Ir6Sn2GeB6 (Fmmm)

This crystal was modelled from Ir2GaB2 (I4/mmm) by replacing Ga by Ge, then replacing 66.7% of the Ge by Sn in an ordered pattern.

We optimised the atoms and lattice with plane-wave r2SCAN in VASP, keeping the symmetry.

Computing times, on virtual CPUs of a shared AMD EPYC server
Method | k-points | One run
r2SCAN (VASP) | 8×8×8 | 3.5 min on 16 CPUs
One run is the wall time to compute the 15-atom cell from scratch, at fixed geometry with those k-points, plus any analysis of its bands, orbitals and charges, which differs between methods.

The density of states is a broadened average over interpolated bands, and can be 20% or more from the value at the Fermi level itself.

The crystal is orthorhombic, Fmmm (No. 69), with a = 4.575 Å, b = 11.929 Å, c = 13.816 Å. Its sites are B 8f (1/4, 1/4, 1/4), 16j (1/4, 1/4, 0.0773); Sn 8i (0, 0, 0.3308); Ge 4a (0, 0, 0); Ir 16m (0, 0.1324, 0.1615), 8h (0, 0.3762, 0).

Its r2SCAN energy of mixing from Ir2GeB2 and Ir2SnB2 in the I4/mmm structure is +10 meV/atom.

Property | r2SCAN
Formation energy (eV/atom) | −0.084
Volume per atom (Å³) | 12.57
Density of states within 0.4 eV of E_F (states/eV per atom) | 0.31

It has no band gap in r2SCAN. The machine-learned potential PET-OMAD-S has no result, as it relaxes the crystal to another structure.